Computed properties of Hf2Ru2AsP (P-6)

The starting structure is that of HfRuAs (P-62m), with half of the As replaced by P in one ordered arrangement.

How was it computed?
The geometry is from LDA (VASP, 450 eV cutoff) under symmetry constraints. Values from the machine-learned potential SevenNet-0 follow a separate relaxation.

Computing times, on virtual CPUs of a shared server
Method | k-points | One run
LDA (VASP) | 5×5×4 | 3.5 min on 2 CPUs
SevenNet-0 | n/a | under 1 s on 1 CPU
One run is the wall time to compute the 18-atom cell from scratch, at fixed geometry with those k-points, plus any analysis of its bands, orbitals and charges, which differs between methods.

The density of states is a broadened average over interpolated bands, and can be 20% or more from the value at the Fermi level itself. The formation energy's elemental references include orthorhombic P.

Where are the atoms?
The crystal is hexagonal (P-6). Its primitive cell in POSCAR format:
Hf2Ru2AsP
1.0
-3.1873 -5.5205 0
6.3746 0 0
0 0 7.6675
P As Ru Hf
3 3 6 6
Direct
0.6667 0.3333 0
0.3333 0.6667 0
0.3333 0.6667 0.5
0 0 0.2504
0.6667 0.3333 0.5
0 0 0.7496
0.7479 0.7485 0
0.2515 0.9994 0
0.0006 0.2521 0
0.7449 0.7555 0.5
0.2445 0.9894 0.5
0.0106 0.2551 0.5
0.4208 0.4262 0.2466
0.5738 0.9946 0.2466
0.0054 0.5792 0.2466
0.4208 0.4262 0.7534
0.5738 0.9946 0.7534
0.0054 0.5792 0.7534

What is known of its stability?
At 0 K, SevenNet-0 finds no imaginary vibration in a supercell of 72 atoms.

What does the calculation predict?
Property | Method and value
Formation energy (eV/atom) | LDA gives −0.995, SevenNet-0 gives −0.977
Volume per atom (Å³) | LDA gives 14.99, SevenNet-0 gives 15.86
Bulk modulus (GPa) | SevenNet-0 gives 200
Density of states within 0.4 eV of E_F (states/eV per atom) | LDA gives 0.48

It has no band gap in LDA, and the states at the Fermi level are mainly Ru d and Hf d.